Crystal record: Pd4CuIn (C2/m)

The starting structure is a calculated one from the Alexandria database (agm005815640).

Method
We optimised the atoms and lattice with plane-wave r2SCAN in VASP, keeping the symmetry. For comparison we relaxed it with PBEsol (GPAW), the machine-learned potential PET-OMAD-S and BEEF-vdW (VASP).

Computing times, on virtual CPUs of a shared Intel Xeon server
Method | k-points | One run
r2SCAN (VASP) | 11×11×7 | not given
r2SCAN (GPAW) | 11×11×7 | 9.3 min on 8 CPUs
PBEsol (GPAW) | 11×11×7 | 2.9 min on 8 CPUs
BEEF-vdW (VASP) | 11×11×7 | not given
PET-OMAD-S | n/a | under 1 s on 1 CPU
PBEsol+DMFT (w2dynamics) | 10×10×6 | not given
One run is the wall time to compute the 6-atom cell from scratch, at fixed geometry with those k-points, plus any analysis of its bands, orbitals and charges, which differs between methods. DMFT's k-points and times are for primitive cells, which can have fewer atoms, and one run covers its bands and all the iterations of its loop.

BEEF-vdW is a GGA with nonlocal correlation for dispersion forces, fitted with surface chemistry in mind. The density of states is a broadened average over interpolated bands, and can be 20% or more from the value at the Fermi level itself.

Structure
The crystal is monoclinic (C2/m). Its primitive cell in JSON:
{"lattice_angstrom": [[4.4476, -1.9149, -0.0072], [4.4476, 1.9149, -0.0072], [-1.802, 0.0, 5.3605]], "species": ["Cu", "Pd", "Pd", "Pd", "Pd", "In"], "fractional": [[0.0, 0.0, 0.0], [0.3327, 0.3327, 0.1611], [0.6673, 0.6673, 0.8389], [0.3396, 0.3396, 0.6772], [0.6604, 0.6604, 0.3228], [0.0, 0.0, 0.5]]}

Stability
At 0 K, PET-OMAD-S finds no imaginary vibration in a supercell of 48 atoms.

Properties
Property | Method and value
Formation energy (eV/atom) | r2SCAN gives −0.323, PBEsol gives −0.301, PET-OMAD-S gives −0.303, BEEF-vdW gives −0.300
Volume per atom (Å³) | r2SCAN gives 15.21, PBEsol gives 14.85, PET-OMAD-S gives 14.82, BEEF-vdW gives 16.04
Bulk modulus (GPa) | PET-OMAD-S gives 167
Density of states at E_F (states/eV per atom) | r2SCAN gives 0.39, PBEsol gives 0.45, BEEF-vdW gives 0.42

It has no band gap in r2SCAN, and the states at the Fermi level are mainly Pd d. Dynamical mean-field theory (PBEsol+DMFT in w2dynamics; U = 5.1 eV and J = 0.7 eV on Pd d) describes the paramagnet at 600 K. Such results depend on U and J. The paramagnet is a Fermi liquid. It has a mass enhancement of 1.0 and no large unscreened d moment.